Computed properties of AgAuTe (C2/m)

The starting structure is a calculated one from the Alexandria database (agm003608106).

Method
PBEsol: plane-wave DFT (our DFT code), gave the structure
HSE06: hybrid DFT (our DFT code), at the PBEsol geometry
PET-OMat-S: machine-learned potential, relaxed for itself
r2SCAN: meta-GGA DFT (our DFT code), relaxed for itself

Computing times, on virtual CPUs of a shared AMD EPYC server
Method | k-points | One run
PBEsol (our DFT code) | 8×8×7 | 62 s on 1 CPU
SCAN+rVV10 (VASP) | 8×8×7 | not given
r2SCAN (our DFT code) | 8×8×7 | 65 s on 1 CPU
HSE06 (our DFT code) | 8×8×7 | 74 s on 8 CPUs
PET-OMat-S | n/a | under 1 s on 1 CPU
One run is the wall time to compute the 6-atom cell from scratch, at fixed geometry with those k-points, plus any analysis of its bands, orbitals and charges, which differs between methods.

HSE06 tends to make a metal's bands too wide and its moments too large, so a GGA is often nearer to measurement. The density of states is a broadened average over interpolated bands, and can be 20% or more from the value at the Fermi level itself.

Structure
The crystal is monoclinic (C2/m). Its primitive cell in extended XYZ format, in Å:
6
Lattice="-0.653 3.3291 3.7033 -0.653 -3.3291 3.7033 5.6371 0 -0.0976" pbc="T T T"
Ag 0.761 0 3.319
Ag 3.57 0 3.99
Te -0.118 0 6.076
Te 4.45 0 1.233
Au 2.492 -1.665 1.803
Au 2.492 1.665 1.803

Properties
Formation energy (eV/atom): PBEsol gives −0.021, PET-OMat-S gives −0.091, r2SCAN gives −0.098
Volume per atom (Å³): PBEsol gives 23.10, PET-OMat-S gives 25.86, r2SCAN gives 25.44
Bulk modulus (GPa): PBEsol gives 38, PET-OMat-S gives 20, r2SCAN gives 31
Density of states at E_F (states/eV per atom): PBEsol gives 0.19, HSE06 gives 0.11, r2SCAN gives 0.11
Shear modulus (GPa): PBEsol gives 14, PET-OMat-S gives 8, r2SCAN gives 12
Debye temperature from elasticity (K): PBEsol gives 135, PET-OMat-S gives 107, r2SCAN gives 127
Highest phonon at Γ (cm⁻¹): PBEsol gives 186, PET-OMat-S gives 178, r2SCAN gives 185

It has no band gap in PBEsol. It has none in HSE06 either.

Stability
At 0 K, PBEsol finds a vibration that is very soft or unstable, though r2SCAN finds no imaginary vibration at the zone centre.